Relaxed structures: PdS2Br6

Hydrostatic pressure was applied to PdS2Br6. The atoms and the lattice relaxed at each pressure.

PdS2Br6 (P-1), relaxed in r2SCAN+rVV10 (VASP) (doubtful: two programs disagree under rev-vdW-DF2):
{"group": "P-1", "cell": {"a": 4.307, "b": 7.225, "c": 8.624, "alpha": 104.29, "beta": 100.16, "gamma": 93.27}, "sites": [["Br", "2i", 0.0532, 0.4914, 0.2078], ["Br", "2i", 0.2447, 0.1893, 0.4555], ["Br", "2i", 0.3123, 0.1628, 0.8484], ["Pd", "1a", 0, 0, 0], ["S", "2i", 0.2994, 0.2305, 0.2169]]}

PdS2Br6 (P-1), relaxed in optB88-vdW (SIESTA):
{"group": "P-1", "cell": {"a": 4.227, "b": 7.127, "c": 8.667, "alpha": 104.66, "beta": 103.12, "gamma": 93.83}, "sites": [["Br", "2i", 0.047, 0.506, 0.208], ["Br", "2i", 0.2383, 0.1919, 0.4688], ["Br", "2i", 0.3319, 0.1728, 0.8569], ["Pd", "1a", 0, 0, 0], ["S", "2i", 0.3234, 0.2396, 0.2316]]}

PdS2Br6 (P-1), at 2 GPa, relaxed in r2SCAN+rVV10 (VASP):
{"group": "P-1", "cell": {"a": 3.963, "b": 7.305, "c": 8.455, "alpha": 104.26, "beta": 102.04, "gamma": 92.41}, "sites": [["Br", "2i", 0.0619, 0.4905, 0.2073], ["Br", "2i", 0.2361, 0.1932, 0.4654], ["Br", "2i", 0.3105, 0.1721, 0.8476], ["Pd", "1a", 0, 0, 0], ["S", "2i", 0.318, 0.2291, 0.2259]]}

PdS2Br6 (P-1), at 2 GPa, relaxed in rev-vdW-DF2 (VASP):
{"group": "P-1", "cell": {"a": 3.975, "b": 7.245, "c": 8.479, "alpha": 104.1, "beta": 102.67, "gamma": 92.67}, "sites": [["Br", "2i", 0.0547, 0.4973, 0.2067], ["Br", "2i", 0.2343, 0.1932, 0.4681], ["Br", "2i", 0.3189, 0.1742, 0.8504], ["Pd", "1a", 0, 0, 0], ["S", "2i", 0.3227, 0.2318, 0.2278]]}

PdS2Br6 (P-1), at 2 GPa, relaxed in optB88-vdW (SIESTA):
{"group": "P-1", "cell": {"a": 3.95, "b": 7.236, "c": 8.486, "alpha": 73.87, "beta": 77.27, "gamma": 87.07}, "sites": [["Br", "2i", 0.1546, 0.5009, 0.7928], ["Br", "2i", 0.2426, 0.1925, 0.526], ["Br", "2i", 0.4764, 0.8219, 0.8546], ["Pd", "1a", 0, 0, 0], ["S", "2i", 0.1032, 0.7644, 0.237]]}

PdS2Br6 (P-1), at 4 GPa, relaxed in r2SCAN+rVV10 (VASP):
{"group": "P-1", "cell": {"a": 3.819, "b": 7.271, "c": 8.356, "alpha": 104.41, "beta": 102.85, "gamma": 92.22}, "sites": [["Br", "2i", 0.0646, 0.4916, 0.2076], ["Br", "2i", 0.2344, 0.1943, 0.47], ["Br", "2i", 0.312, 0.176, 0.8473], ["Pd", "1a", 0, 0, 0], ["S", "2i", 0.33, 0.2298, 0.2307]]}

PdS2Br6 (P-1), at 4 GPa, relaxed in rev-vdW-DF2 (VASP):
{"group": "P-1", "cell": {"a": 3.822, "b": 7.227, "c": 8.351, "alpha": 74.53, "beta": 77.04, "gamma": 87.55}, "sites": [["Br", "2i", 0.1493, 0.4969, 0.793], ["Br", "2i", 0.2411, 0.1939, 0.527], ["Br", "2i", 0.4717, 0.8225, 0.8501], ["Pd", "1a", 0, 0, 0], ["S", "2i", 0.1032, 0.7684, 0.2331]]}

PdS2Br6 (P-1), at 4 GPa, relaxed in optB88-vdW (SIESTA):
{"group": "P-1", "cell": {"a": 3.82, "b": 7.217, "c": 8.371, "alpha": 73.59, "beta": 78.08, "gamma": 87.23}, "sites": [["Br", "2i", 0.1517, 0.5003, 0.7926], ["Br", "2i", 0.2466, 0.1926, 0.5236], ["Br", "2i", 0.48, 0.8195, 0.8538], ["Pd", "1a", 0, 0, 0], ["S", "2i", 0.1124, 0.7646, 0.2401]]}

PdS2Br6 (P-1), at 8 GPa, relaxed in r2SCAN+rVV10 (VASP) (doubtful: two programs disagree under rev-vdW-DF2):
{"group": "P-1", "cell": {"a": 3.659, "b": 7.176, "c": 8.169, "alpha": 74.09, "beta": 77.78, "gamma": 87.88}, "sites": [["Br", "2i", 0.1416, 0.4934, 0.7921], ["Br", "2i", 0.2407, 0.195, 0.5247], ["Br", "2i", 0.4698, 0.82, 0.847], ["Pd", "1a", 0, 0, 0], ["S", "2i", 0.1109, 0.7683, 0.2367]]}

PdS2Br6 (P-1), at 8 GPa, relaxed in rev-vdW-DF2 (VASP) (doubtful: two programs disagree under rev-vdW-DF2):
{"group": "P-1", "cell": {"a": 3.657, "b": 7.125, "c": 8.163, "alpha": 73.82, "beta": 78.25, "gamma": 87.6}, "sites": [["Br", "2i", 0.1469, 0.4983, 0.7925], ["Br", "2i", 0.2457, 0.1941, 0.5226], ["Br", "2i", 0.4779, 0.8181, 0.85], ["Pd", "1a", 0, 0, 0], ["S", "2i", 0.1179, 0.7665, 0.2393]]}

PdS2Br6 (P-1), at 8 GPa, relaxed in optB88-vdW (SIESTA):
{"group": "P-1", "cell": {"a": 3.671, "b": 7.125, "c": 8.24, "alpha": 72.8, "beta": 78.73, "gamma": 87.26}, "sites": [["Br", "2i", 0.1494, 0.5009, 0.7924], ["Br", "2i", 0.2496, 0.1925, 0.521], ["Br", "2i", 0.4861, 0.8165, 0.8533], ["Pd", "1a", 0, 0, 0], ["S", "2i", 0.127, 0.7632, 0.2449]]}
